Crystal record: Hf2IrSb (P21/m)

This crystal was derived from Hf2IrP (P21/m; itself made from Zr2NiP by substitution) by replacing P by Sb.

PBE: plane-wave DFT (Quantum ESPRESSO), gave the structure
PET-OMat-S: machine-learned potential, relaxed for itself
r2SCAN: meta-GGA DFT (VASP), at the PBE geometry

Computing times, on virtual CPUs of a shared server
Method | k-points | One run
PBE (Quantum ESPRESSO) | 7×10×5 | 2.4 min on 16 CPUs
r2SCAN (VASP) | 7×10×5 | not given
PET-OMat-S | n/a | under 1 s on 1 CPU
One run is the wall time to compute the 8-atom cell from scratch, at fixed geometry with those k-points, plus any analysis of its bands, orbitals and charges, which differs between methods.

The density of states is a broadened average over interpolated bands, and can be 20% or more from the value at the Fermi level itself.

The crystal is monoclinic, P21/m (No. 11), with a = 5.703 Å, b = 3.959 Å, c = 7.840 Å, β = 107.5°. Its sites are Sb 2e (0.900, 1/4, 0.204); Hf 2e (0.338, 1/4, 0.096), 2e (0.259, 3/4, 0.447); Ir 2e (0.383, 1/4, 0.705).

At 0 K, PET-OMat-S finds no imaginary vibration in a supercell of 32 atoms.

Property | Method and value
Formation energy (eV/atom) | PBE gives −0.704, PET-OMat-S gives −0.713
Volume per atom (Å³) | PBE gives 21.10, PET-OMat-S gives 21.16
Bulk modulus (GPa) | PET-OMat-S gives 116
Density of states at E_F (states/eV per atom) | PBE gives 0.56, r2SCAN gives 0.45

It has no band gap in PBE.